Orthorhombic MgHg3O4 from first principles

MgHg3O4 was modelled from MgZn3O4 (Amm2; itself made from ZnO by substitution) by replacing Zn by Hg.

How was it computed?
VASP relaxed the cell in PBEsol, with PBE PAW potentials (O, Mg, Hg), a 520 eV cutoff, Gaussian smearing of 0.1 eV. A copy was also relaxed with the machine-learned potential MACE-MPA-0.

Computing times, on virtual CPUs of a shared server
Method | k-points | One run
PBEsol (VASP) | 12×7×7 | 96 s on 4 CPUs
MACE-MPA-0 | n/a | under 1 s on 1 CPU
One run is the wall time to compute the 8-atom cell from scratch, at fixed geometry with those k-points, plus any analysis of its bands, orbitals and charges, which differs between methods.

A machine-learned potential finds that this structure, once disturbed, distorts and gains at least 21 meV per atom.

What does the calculation predict?
Property | PBEsol | MACE-MPA-0
Formation energy (eV/atom) | −0.817 | n/a
Volume per atom (Å³) | 16.61 | 17.42

It has no band gap in PBEsol.

What is known of its stability?
At 0 K, MACE-MPA-0 finds a vibration that is very soft or unstable.

Where are the atoms?
data_MgHg3O4
_symmetry_space_group_name_H-M 'Amm2'
_symmetry_Int_Tables_number 38
_cell_length_a 3.529
_cell_length_b 8.982
_cell_length_c 8.384
_cell_angle_alpha 90
_cell_angle_beta 90
_cell_angle_gamma 90
loop_
_atom_site_label
_atom_site_fract_x
_atom_site_fract_y
_atom_site_fract_z
O1 0.5 0.3343 0.4693
O2 0 0 0.3349
O3 0 0 0.6978
Mg1 0.5 0 0.8118
Hg1 0.5 0 0.181
Hg2 0 0.31 0.018

Mg has 4 O at 1.99 to 2.01 Å; Hg has 4 O at 2.19 to 2.32 Å.